Relaxed structures: Cu2ScGaO4

One point defect at a time was put into Cu2ScGaO4: Ga vacancy; Ga interstitial. The perfect cell has 32 atoms. Its lattice was held, and the atoms relaxed.

A neutral Ga vacancy in Cu2ScGaO4 (P-3m1), 32-atom cell, spin-polarized, relaxed in PBE:
{"group": "P-3m1", "cell": {"a": 6.268, "c": 11.496}, "sites": [["Cu", "2d", "1/3", "2/3", 0.7491], ["Cu", "6i", 0.1862, 0.3725, 0.2549], ["Ga", "3f", 0, 0.5, 0.5], ["O", "2d", "1/3", "2/3", 0.5918], ["O", "2d", "1/3", "2/3", 0.909], ["O", "6i", 0.1664, 0.3328, 0.0936], ["O", "6i", 0.184, 0.3679, 0.4102], ["Sc", "1a", 0, 0, 0], ["Sc", "3e", 0, 0.5, 0]]}

A neutral Ga interstitial in Cu2ScGaO4 (P-3m1), 32-atom cell, spin-polarized, relaxed in PBE:
33
Lattice="6.2682 0 0 -3.1341 5.4284 0 0 0 11.496" pbc="T T T"
Sc 6.217 0.026 0.054
Sc 1.537 2.728 0.055
O -1.582 4.531 0.876
O 3.125 1.816 1.058
O -0.072 1.856 1.09
O 1.478 4.558 1.09
Cu -0.26 3.73 2.215
Cu 3.138 1.847 2.919
Cu -0.059 1.522 3.001
Cu 1.734 4.703 2.998
Ga -2.088 4.741 3.151
O 3.091 1.844 4.795
O -0.055 1.8 4.889
O 1.534 4.58 4.888
O -1.644 4.573 5.027
Ga 3.09 0.034 5.835
Ga 1.513 2.747 5.787
Ga 4.655 2.738 5.838
Ga 6.206 0.04 5.956
O 1.546 0.981 6.815
O 4.618 0.955 6.801
O -0.029 3.634 6.787
O 3.057 3.609 6.813
Cu 4.625 0.949 8.623
Cu 1.545 1.027 8.643
Cu 0.019 3.604 8.613
Cu 3.014 3.581 8.641
O 4.695 0.905 10.427
O 0.008 3.612 10.431
O 1.487 0.968 10.46
O 3.036 3.652 10.459
Sc 3.082 0.035 11.374
Sc 4.643 2.738 11.366
